Tetragonal Rb2MgGeS4 from first principles

This crystal was built from K2MgGeS4 (I-42m) by replacing K by Rb.

Method
PBEsol: plane-wave DFT (VASP), gave the structure
HSE06: hybrid DFT (VASP), relaxed for itself
PET-MAD-S 1.6: machine-learned potential, relaxed for itself
TASK: meta-GGA DFT (VASP), at the PBEsol geometry

Computing times, on virtual CPUs of a shared AMD EPYC server
Method | k-points | One run
PBEsol (VASP) | 5×5×5 | 91 s on 1 CPU
TASK (VASP) | 5×5×5 | 12 min on 1 CPU
B1WC (VASP) | 3×3×3 | 2.2 min on 12 CPUs
HSE06 (VASP) | 3×3×3 | 2 min on 12 CPUs
PET-MAD-S 1.6 | n/a | under 1 s on 1 CPU
One run is the wall time to compute the 8-atom cell from scratch, at fixed geometry with those k-points, plus any analysis of its bands, orbitals and charges, which differs between methods. Semilocal runs correct the energies, forces and stresses of B1WC (VASP) and HSE06 (VASP) for a coarse k-mesh, and a single run's time leaves them out.

The formation energy's elemental references include the S8 molecule. TASK is a meta-GGA for band gaps, whose exchange depends strongly on the kinetic energy density, with LDA correlation. The HSE06 k-mesh is coarse, which can put its gap about 0.05 eV off.

Structure
The crystal is tetragonal (I-42m). Its primitive cell in POSCAR format:
Rb2MgGeS4
1.0
-3.9457 3.9457 3.2287
3.9457 -3.9457 3.2287
3.9457 3.9457 -3.2287
Mg S Rb Ge
1 4 2 1
Direct
0 0 0
0.4329 0.1233 0
0.8767 0.8767 0.3095
0.1233 0.4329 0
0.5671 0.5671 0.6905
0 0.5 0.5
0.5 0 0.5
0.5 0.5 0

Mg has 4 S at 2.49 Å; Ge has 4 S at 2.24 Å.

Properties
Band gap (eV): PBEsol gives 2.84, HSE06 gives 4.17, TASK gives 3.99
Formation energy (eV/atom): PBEsol gives −1.051, HSE06 gives −1.115, PET-MAD-S 1.6 gives −1.245
Volume per atom (Å³): PBEsol gives 25.13, HSE06 gives 26.40, PET-MAD-S 1.6 gives 26.06
Mean static permittivity: PBEsol gives 7.6
Bulk modulus (GPa): PBEsol gives 27, PET-MAD-S 1.6 gives 27
Harmonic-mean electron mass (m_e): PBEsol gives 0.737, TASK gives 1.016

In PBEsol the gap is indirect; the valence edge is mainly S p; the conduction edge is mainly Ge s and S p.

Stability
At 0 K, PBEsol finds no imaginary vibration at the zone centre.